Relaxed structures: TaSSe

In TaSSe at 1 GPa, every Ta atom was replaced by Zr, Mo, Hf or W. Each began in the structure of TaSSe, and the atoms and the lattice relaxed at 1 GPa within its symmetry.

ZrSSe (P63mc), at 1 GPa, relaxed in r2SCAN+D3(BJ) (VASP):
{"group": "P6_3mc", "cell": {"a": 3.614, "c": 12.389}, "sites": [["S", "2b", "1/3", "2/3", 0.3769], ["Se", "2b", "1/3", "2/3", 0.1167], ["Zr", "2b", "1/3", "2/3", 0.7564]]}

ZrSSe (P63mc), at 1 GPa, relaxed in rev-vdW-DF2 (VASP):
{"group": "P6_3mc", "cell": {"a": 3.609, "c": 12.221}, "sites": [["S", "2b", "1/3", "2/3", 0.3794], ["Se", "2b", "1/3", "2/3", 0.1137], ["Zr", "2b", "1/3", "2/3", 0.7569]]}

HfSSe (P63mc), at 1 GPa, relaxed in r2SCAN+D3(BJ) (VASP):
{"group": "P6_3mc", "cell": {"a": 3.568, "c": 12.464}, "sites": [["Hf", "2b", "1/3", "2/3", 0.756], ["S", "2b", "1/3", "2/3", 0.3756], ["Se", "2b", "1/3", "2/3", 0.1185]]}

HfSSe (P63mc), at 1 GPa, relaxed in rev-vdW-DF2 (VASP):
{"group": "P6_3mc", "cell": {"a": 3.568, "c": 12.313}, "sites": [["Hf", "2b", "1/3", "2/3", 0.7564], ["S", "2b", "1/3", "2/3", 0.3782], ["Se", "2b", "1/3", "2/3", 0.1154]]}
